Relaxed structures: Ga2S3

In Ga2S3, one S atom in 18 (site 2 of 3) was replaced by Te, I or Bi. All runs used one cell of 30 atoms, in which the atoms and the lattice relaxed.

Te substituting for S (site 2 of 3) in Ga2S3 (Cc), 1 in 18, relaxed in r2SCAN (VASP):
30
Lattice="-3.6716 -0.024 6.0353 7.6769 0.0337 6.1119 -5.6246 9.7756 -0.0467" pbc="T T T"
Ga 0.093 2.745 2.898
Ga -1.829 6.12 2.989
S -1.822 3.88 3.612
S 3.8 0.641 3.697
S 1.917 3.931 3.744
S -3.817 7.057 3.709
S -0.075 7.139 3.855
Te 0.088 0.513 4.028
Ga -1.789 3.898 5.928
Ga -7.506 7.104 5.922
Ga -3.675 0.408 6.023
Ga 3.836 0.658 6.017
Ga -3.644 6.935 6.025
Ga 2.024 3.72 6.061
S -3.663 2.681 6.616
S -5.635 5.967 6.711
S 1.987 5.953 6.731
S -3.624 9.173 6.71
S 0.055 9.246 6.715
S 0.051 2.758 6.787
S -7.572 9.108 6.839
S 3.785 2.679 6.893
S -1.889 5.898 6.859
Ga 2.029 5.879 9.048
Ga -3.643 9.137 9.022
Ga 0.135 9.261 9.034
Ga 0.205 2.879 9.105
S 0.098 7.02 9.716
S 3.83 0.531 9.814
S 2.007 3.855 9.92

Te substituting for S (site 2 of 3) in Ga2S3 (Cc), 1 in 18, relaxed in PBEsol (GPAW):
30
Lattice="-3.6457 -0.0212 6.0257 7.6223 0.0305 6.102 -5.5896 9.7198 -0.0452" pbc="T T T"
Ga 0.09 2.725 2.908
Ga -1.815 6.075 2.987
S -1.871 3.82 3.602
S 3.709 0.608 3.681
S 1.899 3.978 3.719
S -3.789 7.097 3.684
S -0.025 7.071 3.87
Te 0.123 0.491 4.044
Ga -1.776 3.86 5.93
Ga -7.449 7.063 5.919
Ga -3.642 0.417 6.011
Ga 3.812 0.645 6.012
Ga 2.013 3.702 6.048
Ga -3.617 6.897 6.014
S -3.702 2.696 6.603
S -5.596 5.856 6.681
S 1.911 5.948 6.712
S 0.055 9.114 6.679
S -3.666 9.15 6.689
S 0.053 2.654 6.756
S 3.808 2.686 6.904
S -1.826 5.883 6.872
S -7.471 9.085 6.859
Ga 2.012 5.858 9.042
Ga -3.619 9.097 9.017
Ga 0.14 9.212 9.015
Ga 0.204 2.86 9.09
S 0.038 6.959 9.693
S 3.811 0.607 9.776
S 2.039 3.813 9.927

I substituting for S (site 2 of 3) in Ga2S3 (Cc), 1 in 18, relaxed in r2SCAN (VASP):
30
Lattice="-3.6744 0.067 6.1126 7.7154 0.0748 6.2115 -5.6886 9.7844 0.0643" pbc="T T T"
Ga 0.088 3.263 2.788
Ga -1.931 6.169 3.149
S 3.856 0.661 3.796
S -1.991 3.954 3.778
I 0.008 0.691 3.891
S -3.881 7.171 3.884
S 2.055 3.968 4.035
S -0.132 7.142 3.981
Ga -3.66 0.468 6.029
Ga 3.886 0.683 6.122
Ga -1.835 3.946 6.062
Ga -7.542 7.196 6.12
Ga -3.704 6.995 6.211
Ga 2.107 3.766 6.312
S -3.71 2.694 6.561
S -5.697 6.052 6.929
S -3.687 9.244 6.88
S 0.049 9.237 6.904
S 0.056 2.865 6.972
S 2.005 6.018 6.976
S -7.581 9.237 6.95
S 3.852 2.655 7.105
S -1.986 5.913 7.082
Ga -3.707 9.223 9.204
Ga 0.033 9.252 9.197
Ga 0.238 3.004 9.306
Ga 2.062 5.971 9.294
S 3.872 0.554 9.898
S 0.124 7.097 9.998
S 2.103 3.915 10.067

I substituting for S (site 2 of 3) in Ga2S3 (Cc), 1 in 18, relaxed in PBEsol (GPAW):
30
Lattice="-3.6434 -0.0055 6.0605 7.6434 0.0953 6.1534 -5.5568 9.76 -0.0017" pbc="T T T"
Ga 0.216 3.066 2.857
Ga -1.825 6.144 3.065
S 3.703 0.674 3.712
S -1.882 3.894 3.662
S -3.807 7.156 3.777
I 0.02 0.59 3.863
S 2.105 4.159 3.883
S -0.033 7.155 3.932
Ga -3.66 0.438 6.011
Ga -1.76 3.908 5.976
Ga -7.462 7.088 6.048
Ga 3.83 0.682 6.052
Ga -3.613 6.969 6.11
Ga 2.124 3.8 6.183
S -3.684 2.707 6.565
S -3.642 9.234 6.75
S 0.113 9.178 6.742
S 0.116 2.765 6.825
S -5.586 5.919 6.792
S -7.396 9.179 6.827
S 1.942 6.033 6.894
S 3.888 2.696 7.001
S -1.865 5.899 6.999
Ga 0.06 9.109 9.085
Ga -3.617 9.19 9.088
Ga 0.289 2.944 9.186
Ga 2.068 5.891 9.222
S 3.811 0.624 9.809
S 0.047 6.903 9.883
S 2.208 3.794 9.956

Bi substituting for S (site 2 of 3) in Ga2S3 (Cc), 1 in 18, spin-polarized, relaxed in r2SCAN (VASP):
30
Lattice="-3.6531 -0.0522 6.0069 7.7327 0.0415 6.1417 -5.6134 9.7933 -0.1009" pbc="T T T"
Ga 0.143 2.694 2.925
Ga -1.809 6.112 2.961
S -1.788 3.877 3.582
S 3.828 0.66 3.702
S 1.973 3.99 3.707
S -3.82 7.026 3.672
S -0.078 7.155 3.847
Bi 0.304 0.359 4.124
Ga -1.77 3.896 5.889
Ga -7.509 7.103 5.861
Ga -3.699 0.43 5.969
Ga 3.899 0.671 6.028
Ga 2.089 3.757 6.007
Ga -3.614 6.923 5.986
S -3.633 2.685 6.587
S 0.104 2.769 6.721
S -5.62 5.982 6.655
S 2.036 5.98 6.737
S -7.542 9.163 6.709
S -3.53 9.16 6.679
S 0.117 9.276 6.669
S -1.863 5.893 6.826
S 3.817 2.695 6.889
Ga -3.579 9.121 8.983
Ga 0.246 9.276 9.016
Ga 0.257 2.873 9.062
Ga 2.056 5.863 9.057
S 0.121 6.986 9.697
S 3.879 0.511 9.799
S 2.075 3.818 9.876

Bi substituting for S (site 2 of 3) in Ga2S3 (Cc), 1 in 18, spin-polarized, relaxed in PBEsol (GPAW) (doubtful):
30
Lattice="-3.6011 -0.049 5.9707 7.6978 0.024 6.1503 -5.5878 9.7216 -0.1287" pbc="T T T"
Ga -1.772 6.018 2.938
Ga 0.155 2.627 2.962
S -1.827 3.773 3.568
S -3.771 7.015 3.621
S 3.74 0.605 3.692
S 1.953 4.018 3.673
S -0.017 7.049 3.852
Bi 0.41 0.227 4.019
Ga -7.424 7.096 5.842
Ga -3.662 0.472 5.931
Ga -1.74 3.851 5.885
Ga 3.881 0.663 6.027
Ga 2.095 3.746 5.988
Ga -3.558 6.883 5.952
S -3.666 2.72 6.576
S -5.563 5.874 6.58
S -3.579 9.134 6.63
S 0.115 9.123 6.598
S -7.392 9.218 6.646
S 0.129 2.654 6.656
S 1.979 5.983 6.728
S -1.769 5.881 6.816
S 3.858 2.711 6.896
Ga 0.273 2.828 9.011
Ga -3.519 9.051 8.955
Ga 0.275 9.177 8.965
Ga 2.053 5.806 9.055
S 0.078 6.895 9.682
S 3.904 0.581 9.753
S 2.129 3.733 9.856
